Sn3TeS3Se2 (P3m1)

This crystal was derived from Pt3TeS3Se2 (P3m1; itself made from PtSe2 by substitution) by replacing Pt by Sn.

Method
VASP relaxed the cell in r2SCAN+D3(BJ), with PBE PAW potentials (S, Se, Sn_d, Te), a 500 eV cutoff, Gaussian smearing of 0.1 eV. That geometry also served for RPA@r2SCAN (VASP). A copy was also relaxed with rev-vdW-DF2 (VASP).

Computing times, on virtual CPUs of a shared AMD EPYC server
Method | k-points | One run
r2SCAN+D3(BJ) (VASP) | 10×10×2 | not given
r2SCAN+D3(BJ) (GPAW) | 10×10×2 | 10 min on 8 CPUs
rev-vdW-DF2 (VASP) | 10×10×2 | not given
r2SCAN+rVV10 (VASP) | 10×10×2 | not given
MVS (VASP) | 10×10×2 | not given
HSE06+D3(BJ) (VASP) | 10×10×2 | not given
RPA@r2SCAN (VASP) | n/a | not given
One run is the wall time to compute the 9-atom cell from scratch, at fixed geometry with those k-points, plus any analysis of its bands, orbitals and charges, which differs between methods. HSE06+D3(BJ) (VASP) takes its exact exchange from every second k-point along each axis. The RPA's time for a cell covers about twenty starts of its program, on the primitive cell and several k-meshes, which count as one run.

The cell's proportions changed by 23% as it relaxed. The formation energy's elemental references include the S8 molecule. The RPA's numerical error is about 5 meV per atom in a crystal with a clear gap and 15 in one without, or at times three times that, so it doesn't resolve smaller differences. The density of states is a broadened average over interpolated bands, and can be 20% or more from the value at the Fermi level itself.

Structure
Trigonal, P3m1 (No. 156), with a = 3.779 Å, c = 18.576 Å
S 1c (2/3, 1/3, 0.2423), 1c (2/3, 1/3, 0.5938), 1c (2/3, 1/3, 0.9185)
Se 1b (1/3, 2/3, 0.0808), 1b (1/3, 2/3, 0.7564)
Te 1b (1/3, 2/3, 0.4216)
Sn 1a (0, 0, 0.9957), 1a (0, 0, 0.3195), 1a (0, 0, 0.6715)

Properties
Property | r2SCAN+D3(BJ) | rev-vdW-DF2 | RPA@r2SCAN
Formation energy (eV/atom) | −0.414 | −0.349 | −0.425
Volume per atom (Å³) | 25.53 | 25.53 | n/a
Density of states at E_F (states/eV per atom) | 0.14 | 0.19 | n/a

It has no band gap in r2SCAN+D3(BJ), and the states at the Fermi level are mainly Te p and Sn s. It has none in HSE06+D3(BJ) either.